Relaxed structures: Pt2Te3

In Pt2Te3, every Pt atom was replaced by Pd or Sn. Each began in the structure of Pt2Te3, and the atoms and the lattice relaxed within its symmetry.

Pt2Te3 (R-3m), relaxed in PBEsol:
{"group": "R-3m", "cell": {"a": 4.011, "c": 50.446}, "sites": [["Pt", "6c", 0, 0, 0.0512], ["Pt", "6c", 0, 0, 0.1526], ["Te", "6c", 0, 0, 0.2548], ["Te", "6c", 0, 0, 0.3579], ["Te", "6c", 0, 0, 0.462]]}

Pd2Te3 (R-3m), relaxed in PBEsol:
{"group": "R-3m", "cell": {"a": 4.031, "c": 49.159}, "sites": [["Pd", "6c", 0, 0, 0.0515], ["Pd", "6c", 0, 0, 0.1531], ["Te", "6c", 0, 0, 0.2541], ["Te", "6c", 0, 0, 0.3578], ["Te", "6c", 0, 0, 0.4622]]}

Sn2Te3 (R-3m), unstable to distortion according to a learned potential, relaxed in PBEsol:
{"group": "R-3m", "cell": {"a": 4.22, "c": 59.978}, "sites": [["Sn", "6c", 0, 0, 0.0483], ["Sn", "6c", 0, 0, 0.1486], ["Te", "6c", 0, 0, 0.2563], ["Te", "6c", 0, 0, 0.3519], ["Te", "6c", 0, 0, 0.4548]]}

Sn2Te3 (R-3m), held on the lattice of Pt2Te3, relaxed in PBEsol:
{"group": "R-3m", "cell": {"a": 4.011, "c": 50.439}, "sites": [["Sn", "6c", 0, 0, 0.0502], ["Sn", "6c", 0, 0, 0.1507], ["Te", "6c", 0, 0, 0.2514], ["Te", "6c", 0, 0, 0.3518], ["Te", "6c", 0, 0, 0.4527]]}
